Tetragonal La2Cu2Cr3O10 from first principles

The starting structure is that of Na2La2Ti3O10 (I4/mmm), with Ti replaced by Cr, and Na replaced by Cu.

VASP relaxed the atoms and the lattice in PBE+U, with PBE PAW potentials (O, Cr_pv, Cu, La), a 520 eV cutoff, Gaussian smearing of 0.05 eV, U = 3.7 eV on Cr d and 6×6×6 k-points along the computed cell's own vectors. r2SCAN was run once at that geometry, with no U, from the same starting spins. Its potential for Cr has the 3p shell in the core. The spins are collinear and spin–orbit coupling is left out, so no moment has an orbital part. An atom's moment is the part within a sphere round it, so the atoms' moments needn't add up to the cell's. In a test, such moments on V to Ni lay typically 0.2 to 0.4 μB from measured ordered moments. In a test, a search of spin orders like the one below ended with antiparallel spins for three in four known antiferromagnets, and with parallel ones for seven in eight ferromagnets.

Computing times, on virtual CPUs of a shared server
Method | k-points | Work | Runs | Total CPU time
PBE+U (VASP) | 6×6×6 | 1 cell of 17 atoms, relaxed | 8 | 6.7 h
r2SCAN (VASP) | 6×6×6 | 1 cell of 17 atoms, fixed geometry | 1 | 2.2 h
A total includes any relaxation, mostly from another method's geometry, and further runs for band edges, spin states, other properties or references, whose cells and meshes can differ.

A machine-learned potential finds that the relaxed structure, once disturbed, distorts and gains about 140 meV per atom or more. In a metal, r2SCAN tends to overstate moments. The PBE+U formation energy is against the pure elements, each relaxed by the same method but with no U on Cr. It includes the fitted corrections of Wang et al. (2021) that the Materials Project uses: −0.687 eV for each O and −1.999 eV for each Cr. In a test on known compounds, such values lay typically 0.05 eV per atom from measured enthalpies, and over 0.18 in one case of ten. It doesn't show whether the crystal is stable against other compounds.

Net spin moment of the 17-atom cell: PBE+U gives 0.00 μB, r2SCAN gives 0.08 μB
Formation energy: PBE+U gives −2.246 eV/atom
Volume: PBE+U gives 11.49 Å³ per atom

In PBE+U the state given has antiparallel spins that cancel, and no gap or one of under 0.1 eV. Its spins started with sizes of 4 μB on Cr and 1 μB on Cu. The crystal was first relaxed from a start with parallel spins, and two other patterns of signs were then tried at that geometry. The lower lay 3 meV per atom of Cr or Cu below the first state, so it was relaxed in its turn and is the one given. The first had antiparallel spins that don't cancel, with a net moment of 6.00 μB for this cell. So small a difference leaves the true order open. The relaxation kept the symmetry of the atoms and their starting spins. Any distortions of under 0.02 Å were then averaged out.

The crystal is tetragonal (I4/mmm). Its 17-atom cell in extended XYZ format, in Å:
17
Lattice="0 -3.9164 0 -3.9164 0 0 1.9582 -1.9582 -12.7314" pbc="T T T"
O 0 -1.958 -3.806
O -1.958 -3.916 -3.806
O -1.958 -3.916 -8.926
O 0 -1.958 -8.926
O 0 -3.916 -5.796
O -1.958 -1.958 -6.935
O 0 -1.958 0
O -1.958 -1.958 -10.753
O 0 -3.916 -1.978
O -1.958 0 0
Cr 0 -3.916 -3.991
Cr -1.958 -1.958 -8.741
Cr 0 0 0
Cu 0 -3.916 -7.597
Cu -1.958 -1.958 -5.135
La 0 -3.916 -10.805
La -1.958 -1.958 -1.926

Spin moments in μB, in the same order of atoms:
PBE+U: −0.05 −0.05 −0.05 −0.05 −0.45 −0.45 −0.01 −0.03 −0.03 −0.01 2.50 2.50 −2.82 −0.43 −0.43 0.00 0.00
r2SCAN: −0.02 −0.02 −0.02 −0.02 −0.39 −0.39 −0.03 −0.02 −0.02 −0.03 2.28 2.28 −2.71 −0.39 −0.39 0.00 0.00